Relaxed structures: CdS

In CdS, one S atom in 18 was replaced by Cl or Se. All runs used one cell of 36 atoms, in which the atoms and the lattice relaxed.

Cl substituting for S in CdS (P63mc), 1 in 18, relaxed in PBEsol (VASP):
{"group": "R3m", "cell": {"a": 12.444, "c": 20.323}, "sites": [["Cd", "3a", 0, 0, 0.2667], ["Cd", "3a", 0, 0, 0.612], ["Cd", "3a", 0, 0, 0.9457], ["Cd", "9b", 0.0914, 0.5457, 0.1143], ["Cd", "9b", 0.1107, 0.2214, 0.1128], ["Cd", "9b", 0.1109, 0.2217, 0.7776], ["Cd", "18c", 0, 0.3307, 0.9443], ["Cl", "3a", 0, 0, 0.4022], ["S", "3a", 0, 0, 0.0711], ["S", "3a", 0, 0, 0.7362], ["S", "9b", 0.1086, 0.5543, 0.9048], ["S", "9b", 0.1104, 0.2208, 0.9025], ["S", "9b", 0.1107, 0.2215, 0.5702], ["S", "18c", 0.0003, 0.3313, 0.0692]]}
